Relaxed structures: MgHfZrPd

In MgHfZrPd, a fraction x of the Hf atoms was replaced by Ti. Every composition used one cell of 12 atoms with 3 of these sites, and the atoms and the lattice relaxed.

MgHfZrPd (P4mm), relaxed in SOGGA (VASP):
{"group": "P4mm", "cell": {"a": 3.242, "c": 7.345}, "sites": [["Hf", "1a", 0, 0, 0.426], ["Mg", "1a", 0, 0, 0.9991], ["Pd", "1b", 0.5, 0.5, 0.2139], ["Zr", "1b", 0.5, 0.5, 0.7007]]}

Mg3Hf2TiZr3Pd3 (Cmm2), relaxed in PBEsol (our DFT code) (doubtful: it relaxed to a cell whose proportions differ from the given one's by over 8%):
{"group": "Cmm2", "cell": {"a": 4.544, "b": 13.641, "c": 7.364}, "sites": [["Hf", "4e", 0, 0.3341, 0.4244], ["Mg", "2a", 0, 0, 0.0034], ["Mg", "4e", 0, 0.3328, 0.9985], ["Pd", "2b", 0, 0.5, 0.2189], ["Pd", "4e", 0, 0.1637, 0.2158], ["Ti", "2a", 0, 0, 0.4295], ["Zr", "2b", 0, 0.5, 0.695], ["Zr", "4e", 0, 0.1646, 0.6975]]}

Mg3Hf2TiZr3Pd3 (Cmm2), relaxed in SOGGA (VASP):
{"group": "Cmm2", "cell": {"a": 4.534, "b": 13.605, "c": 7.352}, "sites": [["Hf", "4e", 0, 0.3342, 0.4238], ["Mg", "2a", 0, 0, 0.0033], ["Mg", "4e", 0, 0.3328, 0.9981], ["Pd", "2b", 0, 0.5, 0.2195], ["Pd", "4e", 0, 0.164, 0.2168], ["Ti", "2a", 0, 0, 0.4295], ["Zr", "2b", 0, 0.5, 0.6951], ["Zr", "4e", 0, 0.1647, 0.6972]]}

Mg3Hf2TiZr3Pd3 (Cmm2), relaxed in r2SCAN+SOC (our DFT code):
{"group": "Cmm2", "cell": {"a": 4.578, "b": 13.736, "c": 7.432}, "sites": [["Hf", "4e", 0, 0.3344, 0.4233], ["Mg", "2a", 0, 0, 0.0055], ["Mg", "4e", 0, 0.3327, 0], ["Pd", "2b", 0, 0.5, 0.217], ["Pd", "4e", 0, 0.1641, 0.2147], ["Ti", "2a", 0, 0, 0.4297], ["Zr", "2b", 0, 0.5, 0.6962], ["Zr", "4e", 0, 0.165, 0.6974]]}

Mg3Hf2TiZr3Pd3 (Cmm2), relaxed in HSE06 (our DFT code):
{"group": "Cmm2", "cell": {"a": 4.587, "b": 13.761, "c": 7.421}, "sites": [["Hf", "4e", 0, 0.3347, 0.4244], ["Mg", "2a", 0, 0, 0.0064], ["Mg", "4e", 0, 0.3326, 0.0001], ["Pd", "2b", 0, 0.5, 0.2151], ["Pd", "4e", 0, 0.164, 0.2126], ["Ti", "2a", 0, 0, 0.4327], ["Zr", "2b", 0, 0.5, 0.6963], ["Zr", "4e", 0, 0.1649, 0.6972]]}

Mg3HfTi2Zr3Pd3 (Cmm2), relaxed in PBEsol (our DFT code) (doubtful: it relaxed to a cell whose proportions differ from the given one's by over 8%):
{"group": "Cmm2", "cell": {"a": 4.482, "b": 13.475, "c": 7.392}, "sites": [["Hf", "2b", 0, 0.5, 0.4225], ["Mg", "2b", 0, 0.5, 0.9976], ["Mg", "4e", 0, 0.1665, 0.0025], ["Pd", "2a", 0, 0, 0.2164], ["Pd", "4e", 0, 0.3297, 0.2249], ["Ti", "4e", 0, 0.1669, 0.4268], ["Zr", "2a", 0, 0, 0.6948], ["Zr", "4e", 0, 0.3311, 0.6897]]}

Mg3HfTi2Zr3Pd3 (Cmm2), relaxed in HSE06 (our DFT code):
{"group": "Cmm2", "cell": {"a": 4.528, "b": 13.599, "c": 7.422}, "sites": [["Hf", "2b", 0, 0.5, 0.4214], ["Mg", "2b", 0, 0.5, 0.9985], ["Mg", "4e", 0, 0.1663, 0.005], ["Pd", "2a", 0, 0, 0.2134], ["Pd", "4e", 0, 0.3298, 0.2214], ["Ti", "4e", 0, 0.1676, 0.4288], ["Zr", "2a", 0, 0, 0.6939], ["Zr", "4e", 0, 0.3314, 0.6908]]}

MgTiZrPd (Cmm2), relaxed in r2SCAN (our DFT code):
{"group": "Cmm2", "cell": {"a": 4.35, "b": 4.351, "c": 7.963}, "sites": [["Mg", "2a", 0, 0, 0.0036], ["Pd", "2b", 0, 0.5, 0.2319], ["Ti", "2a", 0, 0, 0.4256], ["Zr", "2b", 0, 0.5, 0.6786]]}

MgTiZrPd (Cmm2), relaxed in PBEsol (our DFT code) (doubtful: it relaxed to a cell whose proportions differ from the given one's by over 8%):
{"group": "Cmm2", "cell": {"a": 4.328, "b": 4.33, "c": 7.824}, "sites": [["Mg", "2a", 0, 0, 0.0019], ["Pd", "2b", 0, 0.5, 0.232], ["Ti", "2a", 0, 0, 0.4263], ["Zr", "2b", 0, 0.5, 0.6794]]}

MgTiZrPd (Cmm2), relaxed in r2SCAN+SOC (our DFT code):
{"group": "Cmm2", "cell": {"a": 4.344, "b": 4.345, "c": 7.986}, "sites": [["Mg", "2a", 0, 0, 0.0035], ["Pd", "2b", 0, 0.5, 0.2321], ["Ti", "2a", 0, 0, 0.4257], ["Zr", "2b", 0, 0.5, 0.6784]]}

MgTiZrPd (Cmm2), relaxed in HSE06 (our DFT code):
{"group": "Cmm2", "cell": {"a": 4.328, "b": 4.337, "c": 8.044}, "sites": [["Mg", "2a", 0, 0, 0.0041], ["Pd", "2b", 0, 0.5, 0.2328], ["Ti", "2a", 0, 0, 0.4272], ["Zr", "2b", 0, 0.5, 0.6757]]}
